Relaxed structures: Ti

Biaxial strain was applied to pure Ti in the (10-10) plane. Positive strain is tensile. The atoms and the rest of the lattice relaxed, so that the only stress is the imposed one.

Ti (P63/mmc), -0.8% biaxial strain in the (10-10) plane, relaxed in LDA (GPAW):
{"group": "Cmcm", "cell": {"a": 2.841, "b": 5.003, "c": 4.491}, "sites": [["Ti", "4c", 0, 0.3367, 0.75]]}

Ti (P63/mmc), -1.6% biaxial strain in the (10-10) plane, relaxed in LDA (GPAW):
{"group": "Cmcm", "cell": {"a": 2.818, "b": 5.051, "c": 4.454}, "sites": [["Ti", "4c", 0, 0.3408, 0.75]]}

Ti (P63/mmc), -2.4% biaxial strain in the (10-10) plane, relaxed in LDA (GPAW):
{"group": "Cmcm", "cell": {"a": 2.795, "b": 5.099, "c": 4.418}, "sites": [["Ti", "4c", 0, 0.3449, 0.75]]}

Ti (P63/mmc), -2.4% biaxial strain in the (10-10) plane, other dimensions held, relaxed in LDA (GPAW):
{"group": "Cmcm", "cell": {"a": 2.795, "b": 4.96, "c": 4.418}, "sites": [["Ti", "4c", 0, 0.3392, 0.75]]}
